Tetragonal La3MnAl2O9 from first principles

La3MnAl2O9 was built from La3FeAl2O9 (P4/mmm; itself made from LaAlO3 by substitution) by replacing Fe by Ti, then replacing Ti by Mn.

How was it computed?
We optimised the atoms and lattice with plane-wave PBE in VASP, keeping the symmetry. For comparison we relaxed it with the machine-learned potential PET-OMat-S.

Computing times, on virtual CPUs of a shared server
Method | k-points | One run
PBE (VASP) | 9×9×3 | 4.5 min on 8 CPUs
PET-OMat-S | n/a | under 1 s on 1 CPU
One run is the wall time to compute the 15-atom cell from scratch, at fixed geometry with those k-points, plus any analysis of its bands, orbitals and charges, which differs between methods.

The density of states is a broadened average over interpolated bands, and can be 20% or more from the value at the Fermi level itself. The orbitals' densities at the program's own Fermi level add up to more than the PBE density of states. Two such values in three are over 10% too low, and some by half. PBE often misses the gap of magnetic compounds like this one. The formation energy's elemental references include antiferromagnetic fcc Mn. The spins were started parallel, and another order may lie lower.

What does the calculation predict?
Formation energy (eV/atom): PBE gives −3.065
Spin moment per atom (μB): PBE gives 0.25
Volume per atom (Å³): PBE gives 11.37, PET-OMat-S gives 11.44
Bulk modulus (GPa): PET-OMat-S gives 171
Density of states within 0.4 eV of E_F (states/eV per atom): PBE gives 0.09

It has no band gap in PBE, and the states at the Fermi level are mainly Mn d.

What is known of its stability?
At 0 K, PET-OMat-S finds it unstable, with imaginary vibration in a supercell of 60 atoms (down to 233i cm⁻¹).

Where are the atoms?
data_La3MnAl2O9
_symmetry_space_group_name_H-M 'P4/mmm'
_symmetry_Int_Tables_number 123
_cell_length_a 3.848
_cell_length_b 3.848
_cell_length_c 11.516
_cell_angle_alpha 90
_cell_angle_beta 90
_cell_angle_gamma 90
loop_
_atom_site_label
_atom_site_fract_x
_atom_site_fract_y
_atom_site_fract_z
O1 0 0.5 0.3356
O2 0 0 0.1729
O3 0 0.5 0
O4 0 0 0.5
Al1 0 0 0.3366
Mn1 0 0 0
La1 0.5 0.5 0.1687
La2 0.5 0.5 0.5